AgZn3InO5 (P1)

This crystal was built from AgZn3InS5 (P1) by replacing S by O.

How was it computed?
PBEsol: plane-wave DFT (our DFT code), gave the structure
HSE06: hybrid DFT (VASP), at the PBEsol geometry
MACE-MPA-0: machine-learned potential, relaxed for itself

Computing times, on virtual CPUs of a shared AMD EPYC server
Method | k-points | One run
PBEsol (our DFT code) | 4×4×3 | 1.8 min on 1 CPU
r2SCAN (our DFT code) | 4×4×3 | 98 s on 1 CPU
HSE06 (VASP) | 2×2×2 | not given
r2SCAN0 (our DFT code) | 2×2×2 | 2.2 min on 1 CPU
MACE-MPA-0 | n/a | under 1 s on 1 CPU
One run is the wall time to compute the 20-atom cell from scratch, at fixed geometry with those k-points, plus any analysis of its bands, orbitals and charges, which differs between methods.

Where are the atoms?
Triclinic, P1 (No. 1), with a = 5.421 Å, b = 5.808 Å, c = 8.904 Å, α = 108.8°, β = 90.1°, γ = 90.4°
O (0.356, 0.788, 0.623), (0.350, 0.249, 0.406), (0.367, 0.403, 0.792), (0.376, 0.554, 0.165), (0.428, 0.991, 0.010), (0.852, 0.286, 0.233), (0.856, 0.611, 0.984), (0.863, 0.476, 0.602), (0.879, 0.072, 0.769), (0.924, 0.874, 0.403)
Zn (0.993, 0.212, 0.414), (0.492, 0.259, 0.210), (0.497, 0.655, 0.991), (0.499, 0.469, 0.595), (0.998, 0.401, 0.787), (0.996, 0.791, 0.596)
Ag (0.998, 0.004, 0.006), (0.494, 0.876, 0.396)
In (0.500, 0.072, 0.804), (0.998, 0.593, 0.196)

What does the calculation predict?
Band gap (eV): HSE06 gives 1.43
Formation energy (eV/atom): PBEsol gives −1.204, MACE-MPA-0 gives −1.328
Volume per atom (Å³): PBEsol gives 13.27, MACE-MPA-0 gives 14.02
Bulk modulus (GPa): MACE-MPA-0 gives 104

Local-orbital PBEsol in the program CP2K disagrees on the band gap, giving 0.00 eV. LDA in the program VASP disagrees on the band gap, giving 0.02 eV.

What is known of its stability?
At 0 K, PBEsol finds no imaginary vibration at the zone centre.